Relaxed structures: InTe

Sheets with different numbers of (0001) layers were taken from layered InTe, stacked as in the bulk. Each sheet stands free in vacuum, and its atoms and in-plane lattice relaxed.

InTe (P-6m2), relaxed in LDA (SIESTA):
{"group": "P-6m2", "cell": {"a": 4.283, "c": 17.137}, "sites": [["In", "2g", 0, 0, 0.4199], ["In", "2h", "1/3", "2/3", 0.0801], ["Te", "2h", "1/3", "2/3", 0.3392], ["Te", "2i", "2/3", "1/3", 0.161]]}

A sheet of InTe (P-6m2), 1 layer, relaxed in r2SCAN+D3(BJ) (VASP):
4
Lattice="4.311 0 0 -2.1555 3.7335 0 0 0 18.5922" pbc="T T F"
Te 0 2.489 6.521
In 2.156 1.244 7.905
In 2.156 1.244 10.687
Te 0 2.489 12.071

A sheet of InTe (P-6m2), 1 layer, relaxed in LDA (SIESTA):
4
Lattice="4.2564 0 0 -2.1282 3.6862 0 0 0 18.5922" pbc="T T F"
Te 0 2.457 6.533
In 2.128 1.229 7.927
In 2.128 1.229 10.665
Te 0 2.457 12.06

A sheet of InTe (P-6m2), 2 layers, relaxed in r2SCAN+D3(BJ) (VASP):
8
Lattice="4.3138 0 0 -2.1569 3.7359 0 0 0 27.2829" pbc="T T F"
Te 0 2.491 6.399
In 2.157 1.245 7.78
In 2.157 1.245 10.562
Te 0 2.491 11.943
Te 2.157 1.245 15.346
In 0 0 16.726
In 0 0 19.508
Te 2.157 1.245 20.889

A sheet of InTe (P-6m2), 2 layers, relaxed in LDA (SIESTA):
8
Lattice="4.2697 0 0 -2.1348 3.6977 0 0 0 27.2829" pbc="T T F"
Te 0 2.465 6.59
In 2.135 1.233 7.976
In 2.135 1.233 10.718
Te 0 2.465 12.113
Te 2.135 1.233 15.179
In 0 0 16.57
In 0 0 19.311
Te 2.135 1.233 20.697
